Relaxed structures: InGa5B2As8

In InGa5B2As8, every As atom was replaced by N, P or Sb. Each began in the structure of InGa5B2As8, and the atoms and the lattice relaxed within its symmetry.

InGa5B2As8 (R3m), relaxed in r2SCAN+SOC:
{"group": "R3m", "cell": {"a": 3.899, "c": 77.16}, "sites": [["As", "3a", 0, 0, 0.0912], ["As", "3a", 0, 0, 0.2199], ["As", "3a", 0, 0, 0.3469], ["As", "3a", 0, 0, 0.4675], ["As", "3a", 0, 0, 0.5961], ["As", "3a", 0, 0, 0.7228], ["As", "3a", 0, 0, 0.8437], ["As", "3a", 0, 0, 0.9643], ["B", "3a", 0, 0, 0.6229], ["B", "3a", 0, 0, 0.7496], ["Ga", "3a", 0, 0, 0.1229], ["Ga", "3a", 0, 0, 0.2514], ["Ga", "3a", 0, 0, 0.3782], ["Ga", "3a", 0, 0, 0.4991], ["Ga", "3a", 0, 0, 0.8753], ["In", "3a", 0, 0, 0.9984]]}

InGa5B2As8 (R3m), relaxed in HSE06:
{"group": "R3m", "cell": {"a": 3.9, "c": 77.32}, "sites": [["As", "3a", 0, 0, 0.0354], ["As", "3a", 0, 0, 0.1563], ["As", "3a", 0, 0, 0.2773], ["As", "3a", 0, 0, 0.4037], ["As", "3a", 0, 0, 0.5326], ["As", "3a", 0, 0, 0.6533], ["As", "3a", 0, 0, 0.78], ["As", "3a", 0, 0, 0.9091], ["B", "3a", 0, 0, 0.2506], ["B", "3a", 0, 0, 0.3771], ["Ga", "3a", 0, 0, 0.1247], ["Ga", "3a", 0, 0, 0.501], ["Ga", "3a", 0, 0, 0.6219], ["Ga", "3a", 0, 0, 0.7484], ["Ga", "3a", 0, 0, 0.8773], ["In", "3a", 0, 0, 0.0013]]}

InGa5B2As8 (R3m), relaxed in HISS+SOC:
{"group": "R3m", "cell": {"a": 3.873, "c": 76.802}, "sites": [["As", "3a", 0, 0, 0.0354], ["As", "3a", 0, 0, 0.1563], ["As", "3a", 0, 0, 0.2773], ["As", "3a", 0, 0, 0.4038], ["As", "3a", 0, 0, 0.5326], ["As", "3a", 0, 0, 0.6533], ["As", "3a", 0, 0, 0.78], ["As", "3a", 0, 0, 0.909], ["B", "3a", 0, 0, 0.2506], ["B", "3a", 0, 0, 0.3771], ["Ga", "3a", 0, 0, 0.1247], ["Ga", "3a", 0, 0, 0.501], ["Ga", "3a", 0, 0, 0.6219], ["Ga", "3a", 0, 0, 0.7485], ["Ga", "3a", 0, 0, 0.8772], ["In", "3a", 0, 0, 0.0013]]}

InGa5B2N8 (R3m), unstable to distortion according to a learned potential, relaxed in r2SCAN+SOC:
{"group": "R3m", "cell": {"a": 3.09, "c": 61.0}, "sites": [["B", "3a", 0, 0, 0.6212], ["B", "3a", 0, 0, 0.7487], ["Ga", "3a", 0, 0, 0.1222], ["Ga", "3a", 0, 0, 0.2517], ["Ga", "3a", 0, 0, 0.3793], ["Ga", "3a", 0, 0, 0.4987], ["Ga", "3a", 0, 0, 0.8752], ["In", "3a", 0, 0, 0.9982], ["N", "3a", 0, 0, 0.0906], ["N", "3a", 0, 0, 0.2204], ["N", "3a", 0, 0, 0.3484], ["N", "3a", 0, 0, 0.4674], ["N", "3a", 0, 0, 0.5967], ["N", "3a", 0, 0, 0.7243], ["N", "3a", 0, 0, 0.8439], ["N", "3a", 0, 0, 0.9629]]}

InGa5B2N8 (R3m), unstable to distortion according to a learned potential, relaxed in HSE06:
{"group": "R3m", "cell": {"a": 3.086, "c": 60.9}, "sites": [["B", "3a", 0, 0, 0.2514], ["B", "3a", 0, 0, 0.3786], ["Ga", "3a", 0, 0, 0.1247], ["Ga", "3a", 0, 0, 0.5013], ["Ga", "3a", 0, 0, 0.6208], ["Ga", "3a", 0, 0, 0.7481], ["Ga", "3a", 0, 0, 0.8779], ["In", "3a", 0, 0, 0.0018], ["N", "3a", 0, 0, 0.037], ["N", "3a", 0, 0, 0.1561], ["N", "3a", 0, 0, 0.2758], ["N", "3a", 0, 0, 0.4031], ["N", "3a", 0, 0, 0.5327], ["N", "3a", 0, 0, 0.6518], ["N", "3a", 0, 0, 0.7795], ["N", "3a", 0, 0, 0.9095]]}

InGa5B2N8 (R3m), unstable to distortion according to a learned potential, relaxed in HISS+SOC:
{"group": "R3m", "cell": {"a": 3.067, "c": 60.496}, "sites": [["B", "3a", 0, 0, 0.2513], ["B", "3a", 0, 0, 0.3786], ["Ga", "3a", 0, 0, 0.1247], ["Ga", "3a", 0, 0, 0.5013], ["Ga", "3a", 0, 0, 0.6208], ["Ga", "3a", 0, 0, 0.7481], ["Ga", "3a", 0, 0, 0.8778], ["In", "3a", 0, 0, 0.0017], ["N", "3a", 0, 0, 0.0369], ["N", "3a", 0, 0, 0.1561], ["N", "3a", 0, 0, 0.2759], ["N", "3a", 0, 0, 0.4032], ["N", "3a", 0, 0, 0.5327], ["N", "3a", 0, 0, 0.6518], ["N", "3a", 0, 0, 0.7795], ["N", "3a", 0, 0, 0.9095]]}

InGa5B2P8 (R3m), relaxed in r2SCAN+SOC:
{"group": "R3m", "cell": {"a": 3.742, "c": 74.187}, "sites": [["B", "3a", 0, 0, 0.6227], ["B", "3a", 0, 0, 0.7495], ["Ga", "3a", 0, 0, 0.1227], ["Ga", "3a", 0, 0, 0.2515], ["Ga", "3a", 0, 0, 0.3783], ["Ga", "3a", 0, 0, 0.499], ["Ga", "3a", 0, 0, 0.8753], ["In", "3a", 0, 0, 0.9984], ["P", "3a", 0, 0, 0.091], ["P", "3a", 0, 0, 0.22], ["P", "3a", 0, 0, 0.347], ["P", "3a", 0, 0, 0.4674], ["P", "3a", 0, 0, 0.5963], ["P", "3a", 0, 0, 0.7231], ["P", "3a", 0, 0, 0.8437], ["P", "3a", 0, 0, 0.9642]]}

InGa5B2P8 (R3m), relaxed in HSE06:
{"group": "R3m", "cell": {"a": 3.741, "c": 74.331}, "sites": [["B", "3a", 0, 0, 0.2506], ["B", "3a", 0, 0, 0.3772], ["Ga", "3a", 0, 0, 0.1247], ["Ga", "3a", 0, 0, 0.5011], ["Ga", "3a", 0, 0, 0.6217], ["Ga", "3a", 0, 0, 0.7483], ["Ga", "3a", 0, 0, 0.8775], ["In", "3a", 0, 0, 0.0016], ["P", "3a", 0, 0, 0.0357], ["P", "3a", 0, 0, 0.1563], ["P", "3a", 0, 0, 0.2769], ["P", "3a", 0, 0, 0.4035], ["P", "3a", 0, 0, 0.5327], ["P", "3a", 0, 0, 0.6531], ["P", "3a", 0, 0, 0.7799], ["P", "3a", 0, 0, 0.9092]]}

InGa5B2P8 (R3m), relaxed in HISS+SOC:
{"group": "R3m", "cell": {"a": 3.719, "c": 73.884}, "sites": [["B", "3a", 0, 0, 0.2506], ["B", "3a", 0, 0, 0.3772], ["Ga", "3a", 0, 0, 0.1247], ["Ga", "3a", 0, 0, 0.501], ["Ga", "3a", 0, 0, 0.6218], ["Ga", "3a", 0, 0, 0.7484], ["Ga", "3a", 0, 0, 0.8774], ["In", "3a", 0, 0, 0.0016], ["P", "3a", 0, 0, 0.0357], ["P", "3a", 0, 0, 0.1563], ["P", "3a", 0, 0, 0.277], ["P", "3a", 0, 0, 0.4036], ["P", "3a", 0, 0, 0.5326], ["P", "3a", 0, 0, 0.6531], ["P", "3a", 0, 0, 0.7799], ["P", "3a", 0, 0, 0.9091]]}

InGa5B2Sb8 (R3m), relaxed in r2SCAN+SOC:
{"group": "R3m", "cell": {"a": 4.224, "c": 83.499}, "sites": [["B", "3a", 0, 0, 0.6234], ["B", "3a", 0, 0, 0.7499], ["Ga", "3a", 0, 0, 0.1228], ["Ga", "3a", 0, 0, 0.2515], ["Ga", "3a", 0, 0, 0.378], ["Ga", "3a", 0, 0, 0.499], ["Ga", "3a", 0, 0, 0.8753], ["In", "3a", 0, 0, 0.9984], ["Sb", "3a", 0, 0, 0.0912], ["Sb", "3a", 0, 0, 0.2199], ["Sb", "3a", 0, 0, 0.3465], ["Sb", "3a", 0, 0, 0.4674], ["Sb", "3a", 0, 0, 0.596], ["Sb", "3a", 0, 0, 0.7225], ["Sb", "3a", 0, 0, 0.8436], ["Sb", "3a", 0, 0, 0.9647]]}

InGa5B2Sb8 (R3m), relaxed in HSE06:
{"group": "R3m", "cell": {"a": 4.216, "c": 83.622}, "sites": [["B", "3a", 0, 0, 0.2503], ["B", "3a", 0, 0, 0.3766], ["Ga", "3a", 0, 0, 0.1247], ["Ga", "3a", 0, 0, 0.5009], ["Ga", "3a", 0, 0, 0.6221], ["Ga", "3a", 0, 0, 0.7485], ["Ga", "3a", 0, 0, 0.8772], ["In", "3a", 0, 0, 0.0016], ["Sb", "3a", 0, 0, 0.0353], ["Sb", "3a", 0, 0, 0.1563], ["Sb", "3a", 0, 0, 0.2775], ["Sb", "3a", 0, 0, 0.4039], ["Sb", "3a", 0, 0, 0.5326], ["Sb", "3a", 0, 0, 0.6535], ["Sb", "3a", 0, 0, 0.7801], ["Sb", "3a", 0, 0, 0.9089]]}

InGa5B2Sb8 (R3m), relaxed in HISS+SOC:
{"group": "R3m", "cell": {"a": 4.187, "c": 83.127}, "sites": [["B", "3a", 0, 0, 0.2505], ["B", "3a", 0, 0, 0.3767], ["Ga", "3a", 0, 0, 0.1246], ["Ga", "3a", 0, 0, 0.5008], ["Ga", "3a", 0, 0, 0.6223], ["Ga", "3a", 0, 0, 0.7485], ["Ga", "3a", 0, 0, 0.877], ["In", "3a", 0, 0, 0.0015], ["Sb", "3a", 0, 0, 0.0352], ["Sb", "3a", 0, 0, 0.1563], ["Sb", "3a", 0, 0, 0.2778], ["Sb", "3a", 0, 0, 0.404], ["Sb", "3a", 0, 0, 0.5324], ["Sb", "3a", 0, 0, 0.6537], ["Sb", "3a", 0, 0, 0.7801], ["Sb", "3a", 0, 0, 0.9087]]}

InGa5B2P8 (R3m), held on the lattice of InGa5B2As8, relaxed in r2SCAN+SOC:
{"group": "R3m", "cell": {"a": 3.899, "c": 77.161}, "sites": [["B", "3a", 0, 0, 0.6223], ["B", "3a", 0, 0, 0.7488], ["Ga", "3a", 0, 0, 0.1228], ["Ga", "3a", 0, 0, 0.2518], ["Ga", "3a", 0, 0, 0.3784], ["Ga", "3a", 0, 0, 0.4991], ["Ga", "3a", 0, 0, 0.8754], ["In", "3a", 0, 0, 0.999], ["P", "3a", 0, 0, 0.0909], ["P", "3a", 0, 0, 0.22], ["P", "3a", 0, 0, 0.3469], ["P", "3a", 0, 0, 0.4673], ["P", "3a", 0, 0, 0.5963], ["P", "3a", 0, 0, 0.7229], ["P", "3a", 0, 0, 0.8437], ["P", "3a", 0, 0, 0.9644]]}

InGa5B2P8 (R3m), held on the lattice of InGa5B2As8, relaxed in HSE06:
{"group": "R3m", "cell": {"a": 3.9, "c": 77.316}, "sites": [["B", "3a", 0, 0, 0.6224], ["B", "3a", 0, 0, 0.7488], ["Ga", "3a", 0, 0, 0.1226], ["Ga", "3a", 0, 0, 0.2519], ["Ga", "3a", 0, 0, 0.3783], ["Ga", "3a", 0, 0, 0.4991], ["Ga", "3a", 0, 0, 0.8755], ["In", "3a", 0, 0, 0.999], ["P", "3a", 0, 0, 0.0907], ["P", "3a", 0, 0, 0.2201], ["P", "3a", 0, 0, 0.3467], ["P", "3a", 0, 0, 0.4672], ["P", "3a", 0, 0, 0.5966], ["P", "3a", 0, 0, 0.7229], ["P", "3a", 0, 0, 0.8437], ["P", "3a", 0, 0, 0.9644]]}

InGa5B2P8 (R3m), held on the lattice of InGa5B2As8, relaxed in HISS+SOC:
{"group": "R3m", "cell": {"a": 3.874, "c": 76.807}, "sites": [["B", "3a", 0, 0, 0.2512], ["B", "3a", 0, 0, 0.3776], ["Ga", "3a", 0, 0, 0.1245], ["Ga", "3a", 0, 0, 0.5009], ["Ga", "3a", 0, 0, 0.6217], ["Ga", "3a", 0, 0, 0.7481], ["Ga", "3a", 0, 0, 0.8773], ["In", "3a", 0, 0, 0.001], ["P", "3a", 0, 0, 0.0355], ["P", "3a", 0, 0, 0.1563], ["P", "3a", 0, 0, 0.2772], ["P", "3a", 0, 0, 0.4036], ["P", "3a", 0, 0, 0.5327], ["P", "3a", 0, 0, 0.6533], ["P", "3a", 0, 0, 0.7799], ["P", "3a", 0, 0, 0.9092]]}
